Relaxed structures: GeSiO4

In GeSiO4, a fraction x of the Ge atoms was replaced by Sn. Every composition used one cell of 12 atoms with 2 of these sites, and the atoms and the lattice relaxed.

GeSiO4 (Pmn21), relaxed in PBEsol (VASP):
{"group": "Pmn2_1", "cell": {"a": 2.785, "b": 8.649, "c": 4.301}, "sites": [["Ge", "2a", 0, 0.3676, 0.9996], ["O", "2a", 0, 0.0255, 0.6958], ["O", "2a", 0, 0.2109, 0.3159], ["O", "2a", 0, 0.5314, 0.6952], ["O", "2a", 0, 0.7324, 0.2932], ["Si", "2a", 0, 0.8818, 0.0003]]}

GeSiO4 (Pmn21), relaxed in r2SCAN (VASP):
{"group": "Pmn2_1", "cell": {"a": 2.784, "b": 8.635, "c": 4.294}, "sites": [["Ge", "2a", 0, 0.3673, 0.9996], ["O", "2a", 0, 0.0252, 0.6955], ["O", "2a", 0, 0.2106, 0.3159], ["O", "2a", 0, 0.5313, 0.6969], ["O", "2a", 0, 0.7332, 0.2923], ["Si", "2a", 0, 0.8821, 0.9998]]}
